Relaxed structures from a DFT study of Au on B's site in BN (P63/mmc)

They can include metastable forms and reference structures, such as a clean host or a free molecule. Learned potentials proposed many of the starting structures, and made any amorphous part.

A periodic cell (AuB47N48, net moment 2 μB), relaxed in HSE06:
96
Lattice="3.7508 -6.4965 6.5286 -7.5016 0 6.5286 -5.001 -8.662 0" pbc="T T T"
N -6.375 -8.012 1.628
N -4.997 -5.626 1.618
N -2.488 -5.77 1.747
B -1.247 -5.051 1.702
B -3.736 -5.022 1.729
N -1.249 -3.609 1.701
B -2.5 -2.886 1.747
B 0.001 -2.889 1.698
N 0.004 -1.454 1.743
B -1.266 -0.745 1.728
B -3.726 -9.413 1.824
B -2.462 -7.221 1.826
N -3.748 -3.583 1.763
N -2.518 -1.457 1.756
N -3.639 -8.004 1.941
B -3.759 -12.266 4.839
N -2.507 -11.543 4.813
B -8.744 -7.941 4.844
N 1.242 -5.051 4.808
N -5.003 -11.548 4.9
B -7.5 -10.105 4.913
B -5.003 -10.103 4.918
B -2.506 -10.097 4.884
N -8.753 -9.383 4.88
N -6.252 -9.383 4.924
N -3.753 -9.382 4.926
N -1.252 -9.382 4.903
B -6.248 -7.938 4.914
B -3.756 -7.936 4.929
B -1.254 -7.938 4.926
N -7.501 -7.217 4.889
N -5.003 -7.216 4.949
N -2.501 -7.217 4.946
N -0.001 -7.217 4.9
B -7.5 -5.774 4.883
B -5.003 -5.777 4.925
B -2.504 -5.775 4.937
B -0.009 -5.775 4.881
N -6.253 -5.051 4.908
N -3.752 -5.052 4.936
N -1.253 -5.052 4.923
B -6.252 -3.611 4.889
B -3.751 -3.611 4.923
B -1.253 -3.609 4.918
N -5.002 -2.888 4.899
N -2.501 -2.886 4.93
B -4.996 -1.449 4.851
Au -1.064 -13.822 6.939
N -6.254 -12.27 8.143
N -3.76 -12.263 8.122
B -5.003 -11.545 8.137
B -5.001 -7.214 8.149
B -3.754 -5.055 8.142
B -3.78 -13.711 8.163
B -7.499 -11.55 8.157
B -2.516 -11.521 8.168
N -7.495 -10.109 8.178
N -5.003 -10.101 8.151
N -2.514 -10.076 8.223
B -6.248 -9.382 8.162
B -3.759 -9.37 8.176
B -1.255 -9.373 8.241
N -6.244 -7.939 8.166
N -3.756 -7.93 8.16
N -1.259 -7.933 8.207
B -7.485 -7.216 8.213
B -2.505 -7.216 8.168
B -0.009 -7.217 8.232
N -7.498 -5.774 8.196
N -5.004 -5.771 8.15
N -2.511 -5.774 8.156
N -0.03 -5.775 8.206
B -6.253 -5.051 8.169
B -1.265 -5.05 8.165
N -6.25 -3.612 8.192
N -3.747 -3.616 8.165
B -4.995 -2.901 8.208
N -9.978 -10.131 8.288
B -8.738 -9.389 8.256
N -8.718 -7.945 8.292
N -8.759 -13.71 11.245
B -7.48 -14.449 11.261
N -6.245 -13.712 11.295
B -6.247 -12.265 11.323
B -8.758 -12.239 11.281
N -7.501 -11.543 11.313
B -3.753 -7.947 11.327
N -5.005 -7.222 11.314
N -2.499 -7.224 11.299
B -5.032 -5.786 11.28
N -5.002 -11.548 11.386
B -7.504 -10.098 11.387
B -5.003 -10.105 11.393
N -6.253 -9.382 11.403
N -3.753 -9.383 11.391
B -6.258 -7.942 11.386

A periodic cell (AuB47N48, charge -2), relaxed in r2SCAN+rVV10:
96
Lattice="3.7508 -6.4965 6.5286 -7.5016 0 6.5286 -5.001 -8.662 0" pbc="T T T"
B -3.782 -5.017 1.204
N -3.661 -7.982 1.362
N -2.516 -5.763 1.357
B -1.277 -5.054 1.535
N -0.004 -1.445 1.511
B -1.282 -0.712 1.467
N -3.764 -3.614 1.627
N -1.257 -3.611 1.59
B -2.517 -2.897 1.619
B -0.007 -2.871 1.586
N -2.531 -1.465 1.578
Au -5.007 -7.368 2.91
B -3.732 -12.255 4.94
N -5 -11.535 4.876
B -7.501 -10.09 4.912
B -4.997 -10.096 4.934
N -8.75 -9.37 4.9
B -8.764 -7.921 4.932
B -6.266 -7.925 4.934
B -1.234 -7.937 4.949
N 0.012 -7.208 4.898
B -7.506 -5.759 4.93
B 0.02 -5.761 4.906
N -1.24 -5.039 4.903
N 1.258 -5.043 4.931
B -6.249 -3.592 4.901
B -3.743 -3.591 4.916
B -1.241 -3.595 4.885
N -4.995 -2.875 4.892
N -2.495 -2.873 4.896
B -5.002 -1.427 4.885
N -2.511 -11.537 5.035
B -2.496 -10.116 4.98
N -6.252 -9.375 4.963
N -3.747 -9.376 4.962
N -1.242 -9.376 4.974
B -3.726 -7.931 4.95
N -7.513 -7.199 4.966
N -2.478 -7.202 4.994
B -2.483 -5.762 4.96
B -4.995 -5.732 5.001
N -6.25 -5.033 4.963
N -3.737 -5.033 4.981
N -4.995 -7.192 5.089
B -1.247 -12.259 5.553
N -1.256 -12.008 7.161
B -2.481 -11.51 7.729
N -2.597 -14.48 7.886
B -3.764 -13.733 7.934
N -3.743 -12.258 7.888
B -9.995 -7.236 7.931
B -11.229 -9.372 7.987
B -4.979 -11.556 8.081
N -9.979 -10.128 8.071
B -8.743 -9.386 8.108
N -8.718 -7.942 8.062
B -7.493 -7.215 8.137
B -0.014 -7.217 8.14
N -7.511 -5.77 8.147
N -0.04 -5.774 8.078
N -6.246 -12.268 8.156
B -7.495 -11.551 8.193
N -7.49 -10.108 8.175
N -4.999 -10.107 8.165
N -2.507 -10.103 8.155
B -6.244 -9.386 8.185
B -3.749 -9.388 8.208
B -1.257 -9.382 8.175
N -6.243 -7.939 8.197
N -1.265 -7.938 8.223
B -5.001 -7.215 8.234
B -2.508 -7.215 8.24
N -5.011 -5.772 8.221
N -2.516 -5.773 8.226
B -1.266 -5.051 8.158
B -6.264 -5.046 8.19
B -3.759 -5.049 8.234
N -6.255 -3.608 8.157
N -3.746 -3.613 8.196
B -4.996 -2.892 8.155
N -3.755 -7.94 8.25
N -4.994 -11.535 11.392
B -4.996 -10.095 11.385
N -6.242 -9.373 11.376
N -3.744 -9.373 11.39
B -6.237 -7.93 11.395
B -3.745 -7.925 11.408
N -4.992 -7.209 11.4
N -2.496 -7.209 11.415
B -7.522 -14.416 11.533
N -6.252 -13.703 11.477
B -6.261 -12.254 11.473
B -7.492 -10.116 11.471
B -4.973 -5.755 11.523
N -8.748 -13.713 11.624
N -7.482 -11.534 11.565

A periodic cell (AuB47N48, net moment 2 μB), relaxed in DD-RSH-CAM:
96
Lattice="3.7508 -6.4965 6.5286 -7.5016 0 6.5286 -5.001 -8.662 0" pbc="T T T"
N -6.383 -8.012 1.723
N -2.488 -5.771 1.737
N -5.002 -5.62 1.725
B -1.246 -5.051 1.693
N -3.746 -3.583 1.75
N -1.248 -3.609 1.693
B -2.5 -2.886 1.732
B 0.002 -2.89 1.689
N -2.517 -1.459 1.743
N 0.005 -1.455 1.731
B -1.266 -0.748 1.746
B -3.723 -9.418 1.793
B -2.457 -7.223 1.797
B -3.734 -5.021 1.751
N -3.621 -8.015 1.89
B -3.758 -12.267 4.831
N -2.505 -11.544 4.807
N 1.243 -5.052 4.805
N -5.002 -11.549 4.891
B -7.499 -10.106 4.907
B -5.002 -10.103 4.907
B -2.505 -10.097 4.871
N -8.751 -9.383 4.879
N -6.251 -9.383 4.917
N -3.752 -9.382 4.911
N -1.252 -9.382 4.886
B -8.743 -7.941 4.851
B -6.248 -7.938 4.907
B -3.755 -7.936 4.914
B -1.254 -7.938 4.907
N -7.501 -7.217 4.892
N -5.002 -7.217 4.94
N -2.5 -7.217 4.927
N -0.001 -7.218 4.886
B -7.5 -5.774 4.886
B -5.002 -5.777 4.916
B -2.503 -5.775 4.923
B -0.008 -5.776 4.871
N -6.253 -5.051 4.907
N -3.751 -5.053 4.928
N -1.251 -5.053 4.911
B -6.251 -3.611 4.889
B -3.75 -3.611 4.916
B -1.252 -3.609 4.909
N -5.001 -2.888 4.896
N -2.5 -2.887 4.921
B -4.995 -1.449 4.854
Au -1.146 -13.771 6.964
B -3.754 -5.056 8.147
B -3.787 -13.711 8.22
N -6.254 -12.27 8.157
N -3.762 -12.262 8.177
B -7.498 -11.551 8.161
B -5.004 -11.545 8.162
B -2.519 -11.515 8.227
N -7.492 -10.11 8.177
N -5.003 -10.101 8.162
N -2.516 -10.073 8.234
B -8.735 -9.391 8.239
B -6.247 -9.383 8.164
B -3.76 -9.367 8.183
B -1.255 -9.372 8.238
N -6.242 -7.94 8.166
N -3.756 -7.929 8.162
N -1.258 -7.934 8.203
B -7.482 -7.217 8.204
B -5.001 -7.213 8.152
B -2.504 -7.216 8.169
B -0.01 -7.218 8.231
N -7.497 -5.774 8.191
N -5.003 -5.772 8.155
N -2.511 -5.775 8.161
N -0.034 -5.775 8.222
B -6.253 -5.052 8.169
B -1.267 -5.051 8.176
N -6.249 -3.613 8.188
N -3.745 -3.617 8.166
B -4.992 -2.903 8.201
N -9.975 -10.135 8.267
N -8.714 -7.947 8.27
N -8.756 -13.712 11.247
B -7.479 -14.449 11.265
N -6.246 -13.713 11.31
B -6.247 -12.266 11.332
B -8.755 -12.241 11.279
N -7.5 -11.543 11.317
B -3.752 -7.946 11.334
N -5.004 -7.222 11.318
N -2.498 -7.223 11.31
B -5.028 -5.787 11.278
N -5.002 -11.548 11.39
B -7.504 -10.098 11.381
B -5.003 -10.105 11.393
N -6.253 -9.382 11.397
N -3.752 -9.383 11.392
B -6.258 -7.942 11.38

A periodic cell (AuB47N48, charge -1, atomic moments summing to 0.8 μB), relaxed in r2SCAN+rVV10:
96
Lattice="3.7508 -6.4965 6.5286 -7.5016 0 6.5286 -5.001 -8.662 0" pbc="T T T"
N 0.001 -1.44 1.439
B -1.281 -0.709 1.379
N -3.635 -7.978 1.481
N -2.521 -1.459 1.515
B -2.471 -7.23 1.572
N -2.48 -5.77 1.65
B -3.739 -5.046 1.623
B -1.246 -5.046 1.641
N -3.747 -3.595 1.578
N -1.245 -3.603 1.598
B -2.502 -2.885 1.569
B 0.001 -2.867 1.554
N -4.998 -5.652 1.65
Au -5.152 -7.394 2.904
N 1.251 -5.051 4.85
B -3.748 -12.273 4.888
N -5 -11.549 4.919
N -2.498 -11.549 4.892
B -7.503 -10.107 4.947
B -2.496 -10.11 4.938
N -8.752 -9.383 4.914
N -1.247 -9.383 4.908
B -8.76 -7.937 4.949
B -1.241 -7.94 4.926
N 0.005 -7.216 4.877
B 0.005 -5.773 4.88
N -1.247 -5.051 4.913
B -6.253 -3.605 4.934
B -3.75 -3.604 4.944
B -1.249 -3.608 4.918
N -5 -2.887 4.91
N -2.5 -2.888 4.928
B -5.002 -1.44 4.889
B -5.003 -10.111 4.987
N -6.254 -9.394 5.015
N -3.746 -9.389 5.011
B -6.269 -7.942 4.977
B -3.726 -7.948 5.036
N -7.518 -7.211 5.029
N -2.488 -7.215 5.006
B -7.51 -5.772 5
B -2.493 -5.772 4.978
N -6.255 -5.047 5.019
N -3.744 -5.047 5.012
N -4.994 -7.212 5.115
B -4.999 -5.748 5.053
N -2.605 -14.478 7.744
B -3.774 -13.746 7.955
N -9.976 -10.125 8.046
B -11.228 -9.375 7.987
N -3.767 -12.276 8.052
B -4.997 -11.557 8.13
B -2.511 -11.546 8.091
N -2.515 -10.088 8.098
B -8.737 -9.385 8.109
B -1.254 -9.385 8.121
N -8.706 -7.943 8.114
B -0.012 -7.224 8.091
N -0.042 -5.782 8.08
N -6.249 -3.603 8.143
B -4.993 -2.89 8.118
N -6.256 -12.274 8.159
B -7.497 -11.552 8.171
N -7.49 -10.111 8.166
N -5.002 -10.108 8.172
B -6.244 -9.386 8.182
B -3.756 -9.378 8.154
N -6.237 -7.941 8.197
N -3.755 -7.934 8.191
N -1.262 -7.943 8.153
B -7.48 -7.215 8.169
B -4.998 -7.213 8.207
B -2.504 -7.219 8.185
N -7.491 -5.769 8.185
N -5.003 -5.771 8.199
N -2.514 -5.778 8.199
B -3.754 -5.053 8.198
B -1.267 -5.057 8.156
B -6.251 -5.043 8.187
N -3.746 -3.614 8.169
B -7.506 -14.433 11.411
N -8.75 -13.712 11.364
N -6.254 -13.712 11.431
B -8.75 -12.276 11.411
B -6.254 -12.271 11.436
N -7.501 -11.548 11.411
B -7.499 -10.107 11.413
B -5.001 -10.104 11.42
N -6.249 -9.382 11.395
N -3.75 -9.383 11.408
B -6.246 -7.938 11.388
B -3.749 -7.937 11.39
N -4.999 -7.218 11.366
N -2.499 -7.218 11.391
B -4.995 -5.771 11.402
N -5.003 -11.546 11.459
